Relaxed structures: Mg3Cd3S5Se

One point defect at a time was put into Mg3Cd3S5Se: S vacancy (site 3 of 5); H interstitial. The perfect cell has 36 atoms. Its lattice was held, and the atoms relaxed.

A neutral S vacancy (site 3 of 5) in Mg3Cd3S5Se (P3m1), 36-atom cell, relaxed in PBEsol (VASP):
35
Lattice="-5.6673 -3.272 0 -5.6673 3.272 0 0 0 -18.5164" pbc="T T T"
S -7.551 -2.157 -17.112
S -3.784 -2.157 -17.112
S -5.667 1.118 -17.12
Mg -9.451 -1.069 -15.605
Mg -5.667 -1.072 -15.592
Mg -1.884 -1.069 -15.605
Se -7.575 0.013 -14.059
Se -3.759 0.013 -14.059
Se -5.667 -3.261 -14.014
Cd -7.56 -2.145 -12.28
Cd -3.774 -2.145 -12.28
Cd -5.667 1.101 -12.324
S -5.667 -0.977 -10.796
S -9.464 -1.041 -10.72
S -1.87 -1.041 -10.72
Cd -7.569 -0.038 -9.24
Cd -3.765 -0.038 -9.24
Cd -5.667 2.271 -8.612
S -7.561 -2.098 -7.581
S -3.774 -2.098 -7.581
Mg -5.667 -1.2 -6.121
Mg -9.349 -1.002 -6.136
Mg -1.986 -1.002 -6.136
S -7.492 0.07 -4.735
S -3.842 0.07 -4.735
S -5.667 3.246 -4.713
Cd -7.558 -2.147 -3.106
Cd -3.777 -2.147 -3.106
Cd -5.667 1.115 -3.057
S -9.431 -1.056 -1.531
S -5.667 -1.076 -1.525
S -1.904 -1.056 -1.531
Mg -5.667 -3.241 -0.035
Mg -7.559 0.024 -0.031
Mg -3.775 0.024 -0.031

A neutral H interstitial in Mg3Cd3S5Se (P3m1), 36-atom cell, relaxed in PBEsol (VASP):
37
Lattice="-5.6673 -3.272 0 -5.6673 3.272 0 0 0 -18.5164" pbc="T T T"
S -9.444 1.019 -17.088
S -5.617 0.993 -17.114
S -1.899 1.003 -17.077
Mg -7.472 2.005 -15.813
Mg -5.699 -1.195 -15.676
Mg -3.779 2.175 -15.631
H -2.296 -0.201 -14.103
Se -7.533 -0.03 -14.027
Se -3.858 0.018 -14.002
Se -0.075 -0.034 -14.025
Cd -9.469 1.071 -12.245
Cd -5.741 1.16 -12.158
Cd -7.517 -2.052 -12.119
S -9.466 -1.057 -10.675
S -5.634 -1.041 -10.663
S -1.94 -1.016 -10.709
Cd -5.681 -3.239 -9.092
Cd -7.565 0.035 -9.098
Cd -3.778 0.038 -9.069
S -7.559 -2.169 -7.505
S -3.778 -2.163 -7.505
S -5.67 1.111 -7.512
Mg -9.446 -1.083 -6.097
Mg -5.666 -1.085 -6.098
Mg -1.89 -1.088 -6.093
S -7.553 -0.012 -4.635
S -3.779 -0.006 -4.633
S -5.665 3.265 -4.635
Cd -9.441 1.064 -3.092
Cd -5.664 1.064 -3.089
Cd -1.884 1.063 -3.089
S -5.658 -1.149 -1.471
S -7.548 2.123 -1.468
S -3.77 2.13 -1.476
Mg -7.549 -0.08 -0.089
Mg -3.76 -0.057 -0.09
Mg -5.661 3.215 -0.088
